Magnetic moments of Rb2AuVF8 (Immm)

The starting structure is that of CsAuF4 (Immm), with the Au on one of its sites replaced by V, and Cs replaced by Rb.

Method
VASP relaxed the atoms and the lattice in PBE+U, with PBE PAW potentials (F, V_pv, Rb_sv, Au), a 520 eV cutoff, Gaussian smearing of 0.05 eV, U = 3.25 eV on V d and 5×5×5 k-points along the computed cell's own vectors. r2SCAN was run once at that geometry, with no U, from the same starting spins. The spins are collinear and spin–orbit coupling is left out, so no moment has an orbital part. An atom's moment is the part within a sphere round it, so the atoms' moments needn't add up to the cell's. In a test, such moments on V to Ni lay typically 0.2 to 0.4 μB from measured ordered moments. In a test, a search of spin orders like the one below ended with antiparallel spins for three in four known antiferromagnets, and with parallel ones for seven in eight ferromagnets.

Computing times, on virtual CPUs of a shared Intel Xeon server
Method | k-points | Work | Runs | Total CPU time
PBE+U (VASP) | 5×5×5 | 1 cell of 12 atoms, relaxed | 9 | 11 h
r2SCAN (VASP) | 5×5×5 | 1 cell of 12 atoms, fixed geometry | 1 | 1.8 h
A total includes any relaxation, mostly from another method's geometry, and further runs for band edges, spin states, other properties or references, whose cells and meshes can differ.

A machine-learned potential finds that the relaxed structure, once disturbed, distorts and gains about 125 meV per atom or more. The PBE+U formation energy is against the pure elements, each relaxed by the same method but with no U on V. It includes the fitted corrections of Wang et al. (2021) that the Materials Project uses: −0.462 eV for each F and −1.700 eV for each V. In a test on known compounds, such values lay typically 0.05 eV per atom from measured enthalpies, and over 0.18 in one case of ten. It doesn't show whether the crystal is stable against other compounds.

Structure
The crystal is orthorhombic (Immm). Its 12-atom cell in POSCAR format:
Rb2AuVF8
1.0
-2.7335 3.271 6.1871
2.7335 -3.271 6.1871
2.7335 3.271 -6.1871
F V Rb Au
8 1 2 1
Direct
0.2166 0.5 0.7166
0.3455 0.3455 0
0.6777 0.8873 0.7904
0.9032 0.1127 0.7904
0.7834 0.5 0.2834
0.0968 0.8873 0.2096
0.6545 0.6545 0
0.3223 0.1127 0.2096
0.5 0.5 0
0.2152 0.7152 0.5
0.7848 0.2848 0.5
0 0 0

Spin moments in μB, in the same order of atoms:
PBE+U: −0.03 0.00 0.00 0.00 −0.03 0.00 0.00 0.00 1.87 0.00 0.00 0.00
r2SCAN: 0.01 −0.03 0.00 0.00 0.01 0.00 −0.03 0.00 1.81 0.00 0.00 0.00

Results
Property | Method and value
Net spin moment of the 12-atom cell | PBE+U gives 2.00 μB, r2SCAN gives 2.00 μB
Formation energy | PBE+U gives −2.520 eV/atom
Volume | PBE+U gives 18.44 Å³ per atom

In PBE+U the state given has parallel spins, and a gap at the computed k-points. Its spins started with sizes of 3 μB on V. The crystal was first relaxed from a start with parallel spins, and two other patterns of signs were then tried at that geometry. The first state is the one given. The nearest other had antiparallel spins that cancel, and lay within 1 meV per atom of V of it, above or below. So small a difference leaves the true order open. The relaxation kept the symmetry of the atoms and their starting spins. Any distortions of under 0.02 Å were then averaged out.